Relaxed structures: TaWMoP3

One point defect at a time was put into TaWMoP3: P vacancy (site 6 of 6); Ta vacancy (site 1 of 2); Ta vacancy (site 2 of 2). The perfect cell has 48 atoms. Its lattice was held, and the atoms relaxed.

TaWMoP3 (Pmm2), relaxed in r2SCAN:
{"group": "Pmm2", "cell": {"a": 3.22, "b": 3.26, "c": 16.997}, "sites": [["Mo", "1a", 0, 0, 0], ["Mo", "1b", 0, 0.5, 0.1641], ["P", "1c", 0.5, 0, 0.2182], ["P", "1c", 0.5, 0, 0.5542], ["P", "1c", 0.5, 0, 0.8905], ["P", "1d", 0.5, 0.5, 0.0546], ["P", "1d", 0.5, 0.5, 0.3899], ["P", "1d", 0.5, 0.5, 0.726], ["Ta", "1a", 0, 0, 0.3317], ["Ta", "1a", 0, 0, 0.6672], ["W", "1b", 0, 0.5, 0.5005], ["W", "1b", 0, 0.5, 0.8365]]}

TaWMoP3 (Pmm2), relaxed in PBEsol:
{"group": "Pmm2", "cell": {"a": 3.216, "b": 3.233, "c": 16.851}, "sites": [["Mo", "1a", 0, 0, 0.0002], ["Mo", "1b", 0, 0.5, 0.164], ["P", "1c", 0.5, 0, 0.218], ["P", "1c", 0.5, 0, 0.5544], ["P", "1c", 0.5, 0, 0.8908], ["P", "1d", 0.5, 0.5, 0.0546], ["P", "1d", 0.5, 0.5, 0.3896], ["P", "1d", 0.5, 0.5, 0.726], ["Ta", "1a", 0, 0, 0.3315], ["Ta", "1a", 0, 0, 0.6674], ["W", "1b", 0, 0.5, 0.5003], ["W", "1b", 0, 0.5, 0.8366]]}

A neutral P vacancy (site 6 of 6) in TaWMoP3 (Pmm2), 48-atom cell, relaxed in r2SCAN:
{"group": "Fmm2", "cell": {"a": 6.521, "b": 12.88, "c": 33.995}, "sites": [["Mo", "8c", 0, 0.1246, 0.6241], ["Mo", "8c", 0, 0.125, 0.1241], ["Mo", "16e", 0.2449, 0.1272, 0.5429], ["P", "4a", 0, 0, 0.1791], ["P", "4a", 0, 0, 0.3483], ["P", "4a", 0, 0, 0.5167], ["P", "4a", 0, 0, 0.6788], ["P", "4a", 0, 0, 0.8483], ["P", "8b", 0.25, 0.25, 0.0967], ["P", "8b", 0.25, 0.25, 0.2618], ["P", "8b", 0.25, 0.25, 0.4307], ["P", "8c", 0, 0.244, 0.017], ["P", "8c", 0, 0.2498, 0.3482], ["P", "8c", 0, 0.2498, 0.679], ["P", "8d", 0.2471, 0, 0.0954], ["P", "8d", 0.2484, 0, 0.9318], ["P", "8d", 0.2498, 0, 0.7618], ["Ta", "8c", 0, 0.125, 0.2914], ["Ta", "8c", 0, 0.125, 0.7914], ["Ta", "8c", 0, 0.1252, 0.4604], ["Ta", "8c", 0, 0.1265, 0.9596], ["W", "16e", 0.2497, 0.1247, 0.8755], ["W", "16e", 0.2499, 0.125, 0.2063]]}

A neutral P vacancy (site 6 of 6) in TaWMoP3 (Pmm2), 48-atom cell, relaxed in PBEsol:
{"group": "Fmm2", "cell": {"a": 6.467, "b": 12.864, "c": 33.702}, "sites": [["Mo", "8c", 0, 0.1245, 0.376], ["Mo", "8c", 0, 0.125, 0.876], ["Mo", "16e", 0.2472, 0.1267, 0.4572], ["P", "4a", 0, 0, 0.1518], ["P", "4a", 0, 0, 0.3214], ["P", "4a", 0, 0, 0.4831], ["P", "4a", 0, 0, 0.6517], ["P", "4a", 0, 0, 0.8211], ["P", "8b", 0.25, 0.25, 0.069], ["P", "8b", 0.25, 0.25, 0.2382], ["P", "8b", 0.25, 0.25, 0.4035], ["P", "8c", 0, 0.2458, 0.9829], ["P", "8c", 0, 0.2498, 0.3212], ["P", "8c", 0, 0.2499, 0.6518], ["P", "8d", 0.2472, 0, 0.9046], ["P", "8d", 0.2482, 0, 0.0681], ["P", "8d", 0.2499, 0, 0.2382], ["Ta", "8c", 0, 0.125, 0.2086], ["Ta", "8c", 0, 0.125, 0.7086], ["Ta", "8c", 0, 0.1252, 0.5396], ["Ta", "8c", 0, 0.126, 0.0398], ["W", "16e", 0.2497, 0.1247, 0.1244], ["W", "16e", 0.25, 0.125, 0.7937]]}

A neutral Ta vacancy (site 1 of 2) in TaWMoP3 (Pmm2), 48-atom cell, relaxed in r2SCAN:
{"group": "Fmm2", "cell": {"a": 6.521, "b": 12.88, "c": 33.995}, "sites": [["Mo", "4a", 0, 0, 0.0011], ["Mo", "4a", 0, 0, 0.5004], ["Mo", "8b", 0.25, 0.25, 0.4181], ["Mo", "8c", 0, 0.2499, 0.5005], ["Mo", "8d", 0.2498, 0, 0.9183], ["P", "8c", 0, 0.1228, 0.2221], ["P", "8c", 0, 0.1236, 0.72], ["P", "8c", 0, 0.1246, 0.391], ["P", "8c", 0, 0.1248, 0.5555], ["P", "8c", 0, 0.1251, 0.8912], ["P", "8c", 0, 0.1257, 0.0555], ["P", "16e", 0.2375, 0.123, 0.6372], ["P", "16e", 0.2489, 0.1254, 0.8049], ["P", "16e", 0.2499, 0.1252, 0.9732], ["Ta", "4a", 0, 0, 0.1651], ["Ta", "4a", 0, 0, 0.3335], ["Ta", "4a", 0, 0, 0.8343], ["Ta", "8c", 0, 0.2497, 0.6649], ["Ta", "8c", 0, 0.2497, 0.3342], ["W", "8b", 0.25, 0.25, 0.0826], ["W", "8b", 0.25, 0.25, 0.25], ["W", "8d", 0.2487, 0, 0.2504], ["W", "8d", 0.2499, 0, 0.0815]]}

A neutral Ta vacancy (site 1 of 2) in TaWMoP3 (Pmm2), 48-atom cell, relaxed in PBEsol:
{"group": "Fmm2", "cell": {"a": 6.467, "b": 12.864, "c": 33.702}, "sites": [["Mo", "4a", 0, 0, 0.4997], ["Mo", "4a", 0, 0, 0.9989], ["Mo", "8b", 0.25, 0.25, 0.0818], ["Mo", "8c", 0, 0.2499, 0.4996], ["Mo", "8d", 0.2498, 0, 0.0817], ["P", "8c", 0, 0.1228, 0.2807], ["P", "8c", 0, 0.123, 0.778], ["P", "8c", 0, 0.1246, 0.609], ["P", "8c", 0, 0.125, 0.1088], ["P", "8c", 0, 0.1251, 0.4446], ["P", "8c", 0, 0.126, 0.9444], ["P", "16e", 0.2348, 0.1217, 0.3624], ["P", "16e", 0.2488, 0.1255, 0.1952], ["P", "16e", 0.2498, 0.1251, 0.0268], ["Ta", "4a", 0, 0, 0.1657], ["Ta", "4a", 0, 0, 0.6665], ["Ta", "4a", 0, 0, 0.8349], ["Ta", "8c", 0, 0.249, 0.8353], ["Ta", "8c", 0, 0.2498, 0.6657], ["W", "8b", 0.25, 0.25, 0.2502], ["W", "8b", 0.25, 0.25, 0.4171], ["W", "8d", 0.2495, 0, 0.7497], ["W", "8d", 0.2499, 0, 0.4185]]}

A neutral Ta vacancy (site 2 of 2) in TaWMoP3 (Pmm2), 48-atom cell, relaxed in r2SCAN:
{"group": "Fmm2", "cell": {"a": 6.521, "b": 12.88, "c": 33.995}, "sites": [["Mo", "4a", 0, 0, 0], ["Mo", "4a", 0, 0, 0.4995], ["Mo", "8b", 0.25, 0.25, 0.4182], ["Mo", "8c", 0, 0.2498, 0.5], ["Mo", "8d", 0.2497, 0, 0.4185], ["P", "8c", 0, 0.1225, 0.3903], ["P", "8c", 0, 0.1247, 0.5547], ["P", "8c", 0, 0.1247, 0.8884], ["P", "8c", 0, 0.1248, 0.0548], ["P", "8c", 0, 0.1249, 0.7233], ["P", "8c", 0, 0.1254, 0.2234], ["P", "16e", 0.2373, 0.123, 0.8055], ["P", "16e", 0.2488, 0.1254, 0.9725], ["P", "16e", 0.2497, 0.125, 0.1373], ["Ta", "4a", 0, 0, 0.1671], ["Ta", "4a", 0, 0, 0.3331], ["Ta", "4a", 0, 0, 0.6666], ["Ta", "8c", 0, 0.2497, 0.8329], ["Ta", "8c", 0, 0.2499, 0.6665], ["W", "8b", 0.25, 0.25, 0.082], ["W", "8b", 0.25, 0.25, 0.251], ["W", "8d", 0.2492, 0, 0.7497], ["W", "8d", 0.2499, 0, 0.5819]]}

A neutral Ta vacancy (site 2 of 2) in TaWMoP3 (Pmm2), 48-atom cell, relaxed in PBEsol:
{"group": "Fmm2", "cell": {"a": 6.467, "b": 12.864, "c": 33.702}, "sites": [["Mo", "4a", 0, 0, 0.0002], ["Mo", "4a", 0, 0, 0.5007], ["Mo", "8b", 0.25, 0.25, 0.082], ["Mo", "8c", 0, 0.2498, 0.5002], ["Mo", "8d", 0.2496, 0, 0.0816], ["P", "8c", 0, 0.1228, 0.6096], ["P", "8c", 0, 0.1237, 0.1122], ["P", "8c", 0, 0.1247, 0.4455], ["P", "8c", 0, 0.1249, 0.9454], ["P", "8c", 0, 0.1251, 0.2766], ["P", "8c", 0, 0.1257, 0.7764], ["P", "16e", 0.2346, 0.1217, 0.194], ["P", "16e", 0.2487, 0.1255, 0.0276], ["P", "16e", 0.2497, 0.1249, 0.8627], ["Ta", "4a", 0, 0, 0.3334], ["Ta", "4a", 0, 0, "2/3"], ["Ta", "4a", 0, 0, 0.8328], ["Ta", "8c", 0, 0.249, 0.6671], ["Ta", "8c", 0, 0.2499, 0.3336], ["W", "8b", 0.25, 0.25, 0.2486], ["W", "8b", 0.25, 0.25, 0.418], ["W", "8d", 0.2491, 0, 0.2502], ["W", "8d", 0.2499, 0, 0.4181]]}
